Tetragonal CdSiSb2 from first principles

CdSiSb2 was built from CdSiAs2 (I-42d) by replacing As by Sb.

HSE06: hybrid DFT (VASP), gave the structure
r2SCAN: meta-GGA DFT (VASP), relaxed for itself
SevenNet-l3i5: machine-learned potential, relaxed for itself

Computing times, on virtual CPUs of a shared Intel Xeon server
Method | k-points | One run
HSE06 (VASP) | 2×2×2 | not given
r2SCAN (VASP) | 6×6×6 | not given
mBEEF (VASP) | 6×6×6 | not given
GLLB-SC (GPAW) | 6×6×6 | 2.1 min on 2 CPUs
HSE12 (VASP) | 3×3×3 | not given
SevenNet-l3i5 | n/a | under 1 s on 1 CPU
One run is the wall time to compute the 8-atom cell from scratch, at fixed geometry with those k-points, plus any analysis of its bands, orbitals and charges, which differs between methods. Semilocal runs correct the energies, forces and stresses of HSE06 (VASP) and HSE12 (VASP) for a coarse k-mesh, and a single run's time leaves them out.

Spin-orbit coupling is left out of the properties listed below, though the crystal holds Sb. The HSE06 k-mesh is coarse, which can put its gap about 0.1 eV off.

The crystal is tetragonal (I-42d). Its primitive cell in JSON:
{"lattice_angstrom": [[-3.168, 3.168, 6.0195], [3.168, -3.168, 6.0195], [3.168, 3.168, -6.0195]], "species": ["Si", "Si", "Sb", "Sb", "Sb", "Sb", "Cd", "Cd"], "fractional": [[0.25, 0.75, 0.5], [0.5, 0.5, 0.0], [0.5947, 0.625, 0.4697], [0.375, 0.8447, 0.9697], [0.1553, 0.125, 0.5303], [0.875, 0.4053, 0.0303], [0.75, 0.25, 0.5], [0.0, 0.0, 0.0]]}

Cd has 4 Sb at 2.82 Å; Si has 4 Sb at 2.59 Å.

At 0 K, PBEsol in the program VASP finds no imaginary vibration at the zone centre.

Property | HSE06 | r2SCAN | SevenNet-l3i5
Band gap (eV) | 0.94 | 0.54 | n/a
Formation energy (eV/atom) | 0.005 | 0.016 | 0.064
Volume per atom (Å³) | 30.21 | 30.40 | 31.37
Bulk modulus (GPa) | 52 | 51 | 41
Harmonic-mean electron mass (m_e) | n/a | 0.043 | n/a
Harmonic-mean hole mass (m_e) | n/a | 0.09 | n/a

In HSE06 the gap is direct; the valence edge is mainly Sb p; the conduction edge is mainly Sb s and Si s. PBEsol in the program VASP disagrees on the band gap, giving 0.20 eV. Local-orbital LDA in the program SIESTA disagrees on the band gap, giving 0.24 eV.